Computed properties of LiBaLuTeO6 (F-43m)

This crystal was modelled from LiBaPrTeO6 (F-43m) by replacing Pr by Lu.

PBE: plane-wave DFT (VASP), gave the structure
HSE03: hybrid DFT (our DFT code), at the PBE geometry
SevenNet-l3i5: machine-learned potential, relaxed for itself

Computing times, on virtual CPUs of a shared Intel Xeon (Granite Rapids) server
Method | k-points | One run
PBE (VASP) | 7×7×7 | not given
r2SCAN (our DFT code) | 7×7×7 | 29 s on 1 CPU
HSE03 (our DFT code) | 4×4×4 | 4 min on 1 CPU
SevenNet-l3i5 | n/a | 1.3 s on 1 CPU
One run is the wall time to compute the 10-atom cell from scratch, at fixed geometry with those k-points, plus any analysis of its bands, orbitals and charges, which differs between methods.

A machine-learned potential finds that this structure, once disturbed, distorts and gains at least 196 meV per atom. Spin-orbit coupling is left out of the properties listed below, though the crystal holds Te.

Band gap (eV): PBE gives 2.85, HSE03 gives 4.23
Formation energy (eV/atom): PBE gives −2.066, SevenNet-l3i5 gives −2.043
Volume per atom (Å³): PBE gives 12.56, SevenNet-l3i5 gives 12.64
Harmonic-mean electron mass (m_e): PBE gives 0.360
Highest TO phonon at Γ (cm⁻¹): SevenNet-l3i5 gives 720

In PBE the gap is direct; the valence edge is mainly O p; the conduction edge is mainly Lu s, O s and O p.

At 0 K, PBE in our DFT code finds it unstable, with imaginary vibration at the zone centre (down to 274i cm⁻¹).

The crystal is cubic (F-43m). Its primitive cell in fractional coordinates:
a, b, c = 5.621, 5.621, 5.621 Å; α, β, γ = 60°, 60°, 60°
Li 0 0 0
O 0.743 0.257 0.257
O 0.743 0.743 0.257
O 0.743 0.257 0.743
O 0.257 0.743 0.257
O 0.257 0.257 0.743
O 0.257 0.743 0.743
Te 0.5 0.5 0.5
Ba 0.75 0.75 0.75
Lu 0.25 0.25 0.25

Li has 6 O at 2.04 Å; Te has 6 O at 1.93 Å.